Relaxed structures: Cd2ZnS2Se

In Cd2ZnS2Se, every Zn atom was replaced by Mg or Hg. Each began in the structure of Cd2ZnS2Se, and the atoms and the lattice relaxed within its symmetry.

Cd2ZnS2Se (Imm2), relaxed in r2SCAN (our DFT code):
{"group": "Imm2", "cell": {"a": 4.095, "b": 12.234, "c": 5.841}, "sites": [["Cd", "4d", 0, 0.3319, 0.9928], ["S", "4d", 0, 0.1589, 0.2355], ["Se", "2b", 0, 0.5, 0.2783], ["Zn", "2a", 0, 0, 0.0151]]}

Cd2ZnS2Se (Imm2), relaxed in PBEsol+U (VASP):
{"group": "Imm2", "cell": {"a": 4.053, "b": 12.091, "c": 5.775}, "sites": [["Cd", "4d", 0, 0.3324, 0.0072], ["S", "4d", 0, 0.1575, 0.7671], ["Se", "2b", 0, 0.5, 0.7171], ["Zn", "2a", 0, 0, 0.9843]]}

Cd2ZnS2Se (Imm2), relaxed in SCAN+rVV10 (VASP):
{"group": "Imm2", "cell": {"a": 4.07, "b": 12.169, "c": 5.818}, "sites": [["Cd", "4d", 0, 0.3326, 0.008], ["S", "4d", 0, 0.1591, 0.7655], ["Se", "2b", 0, 0.5, 0.7206], ["Zn", "2a", 0, 0, 0.9826]]}

Cd2MgS2Se (Imm2), relaxed in r2SCAN (our DFT code):
{"group": "Imm2", "cell": {"a": 4.177, "b": 12.472, "c": 5.89}, "sites": [["Cd", "4d", 0, 0.3297, 0.0071], ["Mg", "2a", 0, 0, 0.9858], ["S", "4d", 0, 0.1635, 0.7562], ["Se", "2b", 0, 0.5, 0.7377]]}

Cd2MgS2Se (Imm2), relaxed in SCAN+rVV10 (VASP):
{"group": "Imm2", "cell": {"a": 4.155, "b": 12.404, "c": 5.859}, "sites": [["Cd", "4d", 0, 0.3296, 0.9929], ["Mg", "2a", 0, 0, 0.0141], ["S", "4d", 0, 0.1632, 0.2436], ["Se", "2b", 0, 0.5, 0.2629]]}

Cd2HgS2Se (Imm2), relaxed in r2SCAN (our DFT code):
{"group": "Imm2", "cell": {"a": 4.229, "b": 12.683, "c": 5.975}, "sites": [["Cd", "4d", 0, 0.3279, 0.9919], ["Hg", "2a", 0, 0, 0.0157], ["S", "4d", 0, 0.1692, 0.2529], ["Se", "2b", 0, 0.5, 0.2447]]}

Cd2HgS2Se (Imm2), relaxed in PBEsol+U (VASP):
{"group": "Imm2", "cell": {"a": 4.2, "b": 12.594, "c": 5.936}, "sites": [["Cd", "4d", 0, 0.3277, 0.008], ["Hg", "2a", 0, 0, 0.9844], ["S", "4d", 0, 0.169, 0.7471], ["Se", "2b", 0, 0.5, 0.7554]]}

Cd2HgS2Se (Imm2), relaxed in SCAN+rVV10 (VASP):
{"group": "Imm2", "cell": {"a": 4.206, "b": 12.587, "c": 5.943}, "sites": [["Cd", "4d", 0, 0.3273, 0.0078], ["Hg", "2a", 0, 0, 0.9865], ["S", "4d", 0, 0.1686, 0.7466], ["Se", "2b", 0, 0.5, 0.7546]]}
